PtNiSi (P4/nmm)

The starting structure is a calculated one from the Open Quantum Materials Database.

Structure relaxed by r2SCAN in our DFT code. Relaxed separately: the hybrid HSE06 (our DFT code).

Computing times, on virtual CPUs of a shared AMD EPYC server
Method | k-points | One run
r2SCAN (our DFT code) | 11×11×7 | 48 s on 1 CPU
r2SCAN+rVV10 (our DFT code) | 11×11×7 | 37 s on 1 CPU
r2SCAN-L (VASP) | 11×11×7 | not given
HSE06 (our DFT code) | 9×9×6 | 61 s on 4 CPUs
HISS+SOC (our DFT code) | 9×9×6 | 4.7 min on 16 CPUs
PBEsol+DMFT (w2dynamics) | 14×14×8 | not given
One run is the wall time to compute the 6-atom cell from scratch, at fixed geometry with those k-points, plus any analysis of its bands, orbitals and charges, which differs between methods. DMFT's k-points and times are for primitive cells, which can have fewer atoms, and one run covers its bands and all the iterations of its loop.

The properties listed below are for a state with no moment on Ni. The plasma energy is the unscreened one, from the bands' slopes on the Fermi surface, which was sampled on a fine grid of its own, and not on the k-mesh. It is not the plasmon's energy, which is shifted by transitions between bands. Among metals that have been measured, Drude fits to optical data mostly come within 10% of such values for simple and noble metals. They are up to about 40% lower for transition metals and their compounds, and lower still for strongly correlated ones. The mean over directions is a root mean square. Spin-orbit coupling can matter with Pt: in tests on metals with 5d elements, it lowered the plasma energy by 5% typically and 17% at most. The resistivity is only the part that phonons cause in a perfect, ordered crystal, by the Boltzmann equation with harmonic phonons and no thermal expansion. In tests, half of 74 compounds measured 1.1 to 2 times r2SCAN's value, or 1.2 to 2.1 times PBEsol's, in part from their defects. A quarter measured more, carbides often several times as much, and a few about a third less than was computed. Spin-orbit coupling is left out, and can matter with Pt: in tests with Ta, W, Re, Ir and Pt, leaving it out put the resistivity 4 to 36% low. The mean over directions is the inverse of the mean conductivity, and is near a polycrystal's value. HSE06 tends to make a metal's bands too wide and its moments too large, so a GGA is often nearer to measurement.

Formation energy (eV/atom): r2SCAN gives −0.656, HSE06 gives −0.773
Volume per atom (Å³): r2SCAN gives 12.64, HSE06 gives 12.52
Resistivity from phonons at 300 K (mean over directions), in μΩ cm: r2SCAN gives 10.1
Drude plasma energy (mean over directions), in eV: r2SCAN gives 3.71

It has no band gap in r2SCAN. It has none in HSE06 or HISS+SOC either. Dynamical mean-field theory (PBEsol+DMFT in w2dynamics; U = 8.5 eV and J = 0.93 eV on Ni d) describes the paramagnet at 600 K. Such results depend on U and J. The paramagnet is a Fermi liquid. It has a mass enhancement of 1.1 and no large unscreened d moment.

A sample of this composition has been made, with a cell that fits P-62m (Ackerbauer, 2009).

At 0 K, r2SCAN finds no imaginary vibration in a supercell of 192 atoms.

The crystal is tetragonal (P4/nmm). Its primitive cell in extended XYZ format, in Å:
6
Lattice="3.5537 0 0 0 3.5537 0 0 0 6.0037" pbc="T T T"
Si 1.777 0 4.54
Si 0 1.777 1.464
Ni 0 0 0
Ni 1.777 1.777 0
Pt 1.777 0 2.18
Pt 0 1.777 3.823